Relaxed structures: CsKMnH6

One point defect at a time was put into CsKMnH6: H vacancy; K vacancy; Cs vacancy. The perfect cell has 36 atoms. Its lattice was held, and the atoms relaxed.

CsKMnH6 (F-43m), spin-polarized, relaxed in PBEsol (VASP):
{"group": "F-43m", "cell": {"a": 8.519}, "sites": [["Cs", "4c", 0.25, 0.25, 0.25], ["H", "24f", 0, 0, 0.193], ["K", "4d", 0.25, 0.25, 0.75], ["Mn", "4a", 0, 0, 0]]}

A neutral H vacancy in CsKMnH6 (F-43m), 36-atom cell, spin-polarized, relaxed in PBEsol (VASP):
{"group": "Cmm2", "cell": {"a": 12.048, "b": 12.048, "c": 8.519}, "sites": [["Cs", "4d", 0.2497, 0, 0.7497], ["Cs", "4e", 0, 0.2516, 0.2482], ["H", "2a", 0, 0, 0.1941], ["H", "2a", 0, 0, 0.808], ["H", "2b", 0, 0.5, 0.2252], ["H", "4c", 0.25, 0.25, 0.3085], ["H", "4c", 0.25, 0.25, 0.6945], ["H", "8f", 0.0935, 0.4034, 0.9798], ["H", "8f", 0.0965, 0.0964, 0.999], ["H", "8f", 0.1515, 0.3444, 0.506], ["H", "8f", 0.1551, 0.1519, 0.4972], ["K", "4d", 0.2478, 0.5, 0.2538], ["K", "4e", 0, 0.2419, 0.7509], ["Mn", "2a", 0, 0, 0.0014], ["Mn", "2b", 0, 0.5, 0.0232], ["Mn", "4c", 0.25, 0.25, 0.5015]]}

A neutral K vacancy in CsKMnH6 (F-43m), 36-atom cell, spin-polarized, relaxed in PBEsol (VASP):
{"group": "P-43m", "cell": {"a": 8.519}, "sites": [["Cs", "1a", 0, 0, 0], ["Cs", "3c", 0, 0.5, 0.5], ["H", "12i", 0.0754, 0.2386, 0.7614], ["H", "12i", 0.2152, 0.2152, 0.5597], ["K", "3d", 0, 0, 0.5], ["Mn", "4e", 0.2599, 0.2599, 0.7401]]}

A neutral Cs vacancy in CsKMnH6 (F-43m), 36-atom cell, spin-polarized, relaxed in PBEsol (VASP):
{"group": "P-43m", "cell": {"a": 8.519}, "sites": [["Cs", "3c", 0, 0.5, 0.5], ["H", "12i", 0.0576, 0.2533, 0.7467], ["H", "12i", 0.2584, 0.2584, 0.5576], ["K", "1b", 0.5, 0.5, 0.5], ["K", "3d", 0, 0, 0.5], ["Mn", "4e", 0.2498, 0.2498, 0.7502]]}
